Relaxed structures: Ba2LaCu2TaO8

In Ba2LaCu2TaO8, one O atom in 16 (2-fold site) was replaced by N or F. All runs used one cell of 28 atoms, in which the atoms and the lattice relaxed.

Ba2LaCu2TaO8 (P4/mmm), relaxed in PBE (VASP):
{"group": "P4/mmm", "cell": {"a": 4.004, "c": 12.276}, "sites": [["Ba", "2g", 0, 0, 0.1949], ["Cu", "2h", 0.5, 0.5, 0.3569], ["La", "1b", 0, 0, 0.5], ["O", "2f", 0, 0.5, 0], ["O", "2h", 0.5, 0.5, 0.1615], ["O", "4i", 0, 0.5, 0.3722], ["Ta", "1c", 0.5, 0.5, 0]]}

N substituting for O (2-fold site) in Ba2LaCu2TaO8 (P4/mmm), 1 in 16, relaxed in PBE (VASP):
{"group": "Fmmm", "cell": {"a": 8.021, "b": 8.075, "c": 24.169}, "sites": [["Ba", "16n", 0.25, 0, 0.0942], ["Cu", "16m", 0, 0.2498, 0.3249], ["La", "8d", 0.25, 0, 0.25], ["N", "4a", 0, 0, 0], ["O", "4b", 0, 0, 0.5], ["O", "8e", 0.25, 0.25, 0], ["O", "8i", 0, 0, 0.1855], ["O", "8i", 0, 0, 0.3141], ["O", "16j", 0.25, 0.25, 0.1858], ["O", "16m", 0, 0.2478, 0.417], ["Ta", "8h", 0, 0.2453, 0]]}

F substituting for O (2-fold site) in Ba2LaCu2TaO8 (P4/mmm), 1 in 16, relaxed in PBE (VASP):
{"group": "Fmmm", "cell": {"a": 7.972, "b": 8.119, "c": 25.081}, "sites": [["Ba", "16n", 0.2477, 0, 0.1046], ["Cu", "16m", 0, 0.2498, 0.315], ["F", "4a", 0, 0, 0], ["La", "8d", 0.25, 0, 0.25], ["O", "4b", 0, 0, 0.5], ["O", "8e", 0.25, 0.25, 0], ["O", "8i", 0, 0, 0.1872], ["O", "8i", 0, 0, 0.314], ["O", "16j", 0.25, 0.25, 0.1872], ["O", "16m", 0, 0.2363, 0.0773], ["Ta", "8h", 0, 0.237, 0.5]]}
